Relaxed structures: Y5O7

A uniaxial stress strained Y5O7 along [010]. Positive strain is tensile. The atoms and the rest of the lattice relaxed, so that the only stress is the imposed one.

Y5O7 (C2/m), relaxed in HSE06:
{"group": "C2/m", "cell": {"a": 10.967, "b": 3.247, "c": 9.498, "beta": 105.85}, "sites": [["O", "2d", 0, 0.5, 0.5], ["O", "4i", 0.0477, 0, 0.7872], ["O", "4i", 0.1577, 0.5, 0.0501], ["O", "4i", 0.2401, 0.5, 0.3572], ["Y", "2a", 0, 0, 0], ["Y", "4i", 0.1089, 0, 0.4167], ["Y", "4i", 0.1969, 0.5, 0.8109]]}

Y5O7 (C2/m), relaxed in HISS:
{"group": "C2/m", "cell": {"a": 10.956, "b": 3.242, "c": 9.477, "beta": 105.87}, "sites": [["O", "2d", 0, 0.5, 0.5], ["O", "4i", 0.0478, 0, 0.7872], ["O", "4i", 0.1577, 0.5, 0.0501], ["O", "4i", 0.2404, 0.5, 0.3573], ["Y", "2a", 0, 0, 0], ["Y", "4i", 0.1088, 0, 0.4167], ["Y", "4i", 0.197, 0.5, 0.8107]]}

Y5O7 (C2/m), +1.5% uniaxial strain along [010], relaxed in r2SCAN:
{"group": "C2/m", "cell": {"a": 10.953, "b": 3.304, "c": 9.491, "beta": 105.9}, "sites": [["O", "2d", 0, 0.5, 0.5], ["O", "4i", 0.0484, 0, 0.7869], ["O", "4i", 0.1573, 0.5, 0.0488], ["O", "4i", 0.2391, 0.5, 0.3574], ["Y", "2a", 0, 0, 0], ["Y", "4i", 0.1091, 0, 0.4169], ["Y", "4i", 0.1965, 0.5, 0.8109]]}

Y5O7 (C2/m), +1.5% uniaxial strain along [010], relaxed in PBEsol:
{"group": "C2/m", "cell": {"a": 10.884, "b": 3.283, "c": 9.417, "beta": 105.9}, "sites": [["O", "2d", 0, 0.5, 0.5], ["O", "4i", 0.0485, 0, 0.7868], ["O", "4i", 0.1573, 0.5, 0.0488], ["O", "4i", 0.2388, 0.5, 0.3567], ["Y", "2a", 0, 0, 0], ["Y", "4i", 0.1093, 0, 0.417], ["Y", "4i", 0.1965, 0.5, 0.8106]]}

Y5O7 (C2/m), +1.5% uniaxial strain along [010], relaxed in HSE06:
{"group": "C2/m", "cell": {"a": 10.93, "b": 3.296, "c": 9.47, "beta": 105.89}, "sites": [["O", "2d", 0, 0.5, 0.5], ["O", "4i", 0.0485, 0, 0.7871], ["O", "4i", 0.1572, 0.5, 0.0488], ["O", "4i", 0.2388, 0.5, 0.3577], ["Y", "2a", 0, 0, 0], ["Y", "4i", 0.1092, 0, 0.4171], ["Y", "4i", 0.1964, 0.5, 0.8116]]}

Y5O7 (C2/m), +1.5% uniaxial strain along [010], relaxed in HISS:
{"group": "C2/m", "cell": {"a": 10.917, "b": 3.291, "c": 9.45, "beta": 105.9}, "sites": [["O", "2d", 0, 0.5, 0.5], ["O", "4i", 0.0486, 0, 0.787], ["O", "4i", 0.1572, 0.5, 0.0488], ["O", "4i", 0.2392, 0.5, 0.3577], ["Y", "2a", 0, 0, 0], ["Y", "4i", 0.1091, 0, 0.4171], ["Y", "4i", 0.1965, 0.5, 0.8114]]}

Y5O7 (C2/m), +3% uniaxial strain along [010], relaxed in r2SCAN:
{"group": "C2/m", "cell": {"a": 10.918, "b": 3.353, "c": 9.463, "beta": 105.94}, "sites": [["O", "2d", 0, 0.5, 0.5], ["O", "4i", 0.0492, 0, 0.7867], ["O", "4i", 0.1568, 0.5, 0.0475], ["O", "4i", 0.2379, 0.5, 0.3578], ["Y", "2a", 0, 0, 0], ["Y", "4i", 0.1094, 0, 0.4173], ["Y", "4i", 0.1959, 0.5, 0.8114]]}

Y5O7 (C2/m), +3% uniaxial strain along [010], relaxed in PBEsol:
{"group": "C2/m", "cell": {"a": 10.849, "b": 3.332, "c": 9.388, "beta": 105.93}, "sites": [["O", "2d", 0, 0.5, 0.5], ["O", "4i", 0.0494, 0, 0.7866], ["O", "4i", 0.1568, 0.5, 0.0477], ["O", "4i", 0.2375, 0.5, 0.3571], ["Y", "2a", 0, 0, 0], ["Y", "4i", 0.1096, 0, 0.4173], ["Y", "4i", 0.1959, 0.5, 0.8112]]}

Y5O7 (C2/m), +3% uniaxial strain along [010], relaxed in HSE06:
{"group": "C2/m", "cell": {"a": 10.897, "b": 3.345, "c": 9.444, "beta": 105.95}, "sites": [["O", "2d", 0, 0.5, 0.5], ["O", "4i", 0.0493, 0, 0.7869], ["O", "4i", 0.1567, 0.5, 0.0475], ["O", "4i", 0.2376, 0.5, 0.3583], ["Y", "2a", 0, 0, 0], ["Y", "4i", 0.1095, 0, 0.4174], ["Y", "4i", 0.1957, 0.5, 0.8123]]}

Y5O7 (C2/m), +3% uniaxial strain along [010], relaxed in HISS:
{"group": "C2/m", "cell": {"a": 10.884, "b": 3.339, "c": 9.424, "beta": 105.96}, "sites": [["O", "2d", 0, 0.5, 0.5], ["O", "4i", 0.0494, 0, 0.7869], ["O", "4i", 0.1567, 0.5, 0.0476], ["O", "4i", 0.2379, 0.5, 0.3583], ["Y", "2a", 0, 0, 0], ["Y", "4i", 0.1094, 0, 0.4174], ["Y", "4i", 0.1959, 0.5, 0.812]]}

Y5O7 (C2/m), +4.5% uniaxial strain along [010], relaxed in r2SCAN:
{"group": "C2/m", "cell": {"a": 10.887, "b": 3.401, "c": 9.436, "beta": 106.01}, "sites": [["O", "2d", 0, 0.5, 0.5], ["O", "4i", 0.05, 0, 0.7866], ["O", "4i", 0.1562, 0.5, 0.0462], ["O", "4i", 0.2366, 0.5, 0.3583], ["Y", "2a", 0, 0, 0], ["Y", "4i", 0.1097, 0, 0.4177], ["Y", "4i", 0.1951, 0.5, 0.812]]}

Y5O7 (C2/m), +4.5% uniaxial strain along [010], relaxed in PBEsol:
{"group": "C2/m", "cell": {"a": 10.817, "b": 3.38, "c": 9.36, "beta": 106.0}, "sites": [["O", "2d", 0, 0.5, 0.5], ["O", "4i", 0.0503, 0, 0.7865], ["O", "4i", 0.1562, 0.5, 0.0464], ["O", "4i", 0.2362, 0.5, 0.3576], ["Y", "2a", 0, 0, 0], ["Y", "4i", 0.1099, 0, 0.4177], ["Y", "4i", 0.1951, 0.5, 0.8117]]}

Y5O7 (C2/m), +4.5% uniaxial strain along [010], relaxed in HSE06:
{"group": "C2/m", "cell": {"a": 10.87, "b": 3.394, "c": 9.419, "beta": 106.04}, "sites": [["O", "2d", 0, 0.5, 0.5], ["O", "4i", 0.0501, 0, 0.7868], ["O", "4i", 0.1562, 0.5, 0.0462], ["O", "4i", 0.2363, 0.5, 0.359], ["Y", "2a", 0, 0, 0], ["Y", "4i", 0.1098, 0, 0.4178], ["Y", "4i", 0.1949, 0.5, 0.813]]}

Y5O7 (C2/m), +4.5% uniaxial strain along [010], relaxed in HISS:
{"group": "C2/m", "cell": {"a": 10.855, "b": 3.388, "c": 9.4, "beta": 106.05}, "sites": [["O", "2d", 0, 0.5, 0.5], ["O", "4i", 0.0502, 0, 0.7868], ["O", "4i", 0.1563, 0.5, 0.0463], ["O", "4i", 0.2366, 0.5, 0.359], ["Y", "2a", 0, 0, 0], ["Y", "4i", 0.1097, 0, 0.4177], ["Y", "4i", 0.1952, 0.5, 0.8126]]}

Y5O7 (C2/m), +4.5% uniaxial strain along [010], other dimensions held, relaxed in r2SCAN:
{"group": "C2/m", "cell": {"a": 10.993, "b": 3.401, "c": 9.518, "beta": 105.87}, "sites": [["O", "2d", 0, 0.5, 0.5], ["O", "4i", 0.0498, 0, 0.7869], ["O", "4i", 0.1563, 0.5, 0.0462], ["O", "4i", 0.2369, 0.5, 0.3592], ["Y", "2a", 0, 0, 0], ["Y", "4i", 0.1096, 0, 0.4176], ["Y", "4i", 0.1951, 0.5, 0.813]]}

Y5O7 (C2/m), +4.5% uniaxial strain along [010], other dimensions held, relaxed in PBEsol:
{"group": "C2/m", "cell": {"a": 10.924, "b": 3.38, "c": 9.446, "beta": 105.88}, "sites": [["O", "2d", 0, 0.5, 0.5], ["O", "4i", 0.0501, 0, 0.7869], ["O", "4i", 0.1562, 0.5, 0.0464], ["O", "4i", 0.2366, 0.5, 0.3586], ["Y", "2a", 0, 0, 0], ["Y", "4i", 0.1097, 0, 0.4177], ["Y", "4i", 0.1951, 0.5, 0.8127]]}

Y5O7 (C2/m), +4.5% uniaxial strain along [010], other dimensions held, relaxed in HSE06:
{"group": "C2/m", "cell": {"a": 10.967, "b": 3.394, "c": 9.498, "beta": 105.85}, "sites": [["O", "2d", 0, 0.5, 0.5], ["O", "4i", 0.0499, 0, 0.7871], ["O", "4i", 0.1562, 0.5, 0.0461], ["O", "4i", 0.2365, 0.5, 0.36], ["Y", "2a", 0, 0, 0], ["Y", "4i", 0.1098, 0, 0.4177], ["Y", "4i", 0.195, 0.5, 0.8141]]}

Y5O7 (C2/m), +4.5% uniaxial strain along [010], other dimensions held, relaxed in HISS:
{"group": "C2/m", "cell": {"a": 10.956, "b": 3.388, "c": 9.476, "beta": 105.87}, "sites": [["O", "2d", 0, 0.5, 0.5], ["O", "4i", 0.05, 0, 0.787], ["O", "4i", 0.1563, 0.5, 0.0463], ["O", "4i", 0.2369, 0.5, 0.3599], ["Y", "2a", 0, 0, 0], ["Y", "4i", 0.1096, 0, 0.4176], ["Y", "4i", 0.1953, 0.5, 0.8136]]}
